Monoclinic Cd2BeZnS3Se from first principles

This crystal was modelled from Cd2Zn2S3Se (Amm2; itself made from CdS by substitution) by replacing 50% of the Zn by Be in an ordered pattern.

We optimised the atoms and lattice with plane-wave r2SCAN in our DFT code, keeping the symmetry. We then ran the hybrid HSE06 (VASP) on the result. For comparison we relaxed it with PBEsol (our DFT code).

Computing times, on virtual CPUs of a shared AMD EPYC server
Method | k-points | One run
r2SCAN (our DFT code) | 7×4×4 | 70 s on 1 CPU
PBEsol (our DFT code) | 7×4×4 | 37 s on 1 CPU
mBJ (VASP) | 7×4×4 | not given
mBEEF (VASP) | 7×4×4 | not given
HSE06 (VASP) | 4×2×2 | not given
DD-PBE0 (VASP) | 4×2×2 | not given
One run is the wall time to compute the 8-atom cell from scratch, at fixed geometry with those k-points, plus any analysis of its bands, orbitals and charges, which differs between methods. One run of DD-PBE0 (VASP) leaves out the run for its permittivity.

The formation energy's elemental references include the S8 molecule.

The crystal is monoclinic (Pm). Its primitive cell in POSCAR format:
Cd2BeZnS3Se
1.0
3.8741 0 0
0 3.9264 5.7256
0 -3.886 5.6973
S Be Zn Se Cd
3 1 1 1 2
Direct
0 0.8845 0.388
0 0.4009 0.8992
0.5 0.3679 0.3418
0.5 0.4905 0.0081
0.5 0.0042 0.4902
0.5 0.8416 0.8702
0 0.0136 0.0002
0 0.4968 0.5023

At 0 K, r2SCAN finds no imaginary vibration at the zone centre. Its r2SCAN energy of mixing from Cd2Zn2S3Se and Cd2Be2S3Se in the Amm2 structure is +12 meV/atom.

Property | Method and value
Band gap (eV) | r2SCAN gives 1.80, HSE06 gives 2.35, PBEsol gives 1.26
Formation energy (eV/atom) | r2SCAN gives −0.864, PBEsol gives −0.703
Volume per atom (Å³) | r2SCAN gives 21.61, PBEsol gives 21.10
Mean static permittivity | r2SCAN gives 9.3
Bulk modulus (GPa) | PBEsol gives 68
Harmonic-mean electron mass (m_e) | r2SCAN gives 0.194, PBEsol gives 0.163

In r2SCAN the gap is direct; the valence edge is mainly Se p; the conduction edge is mainly Cd s and S s.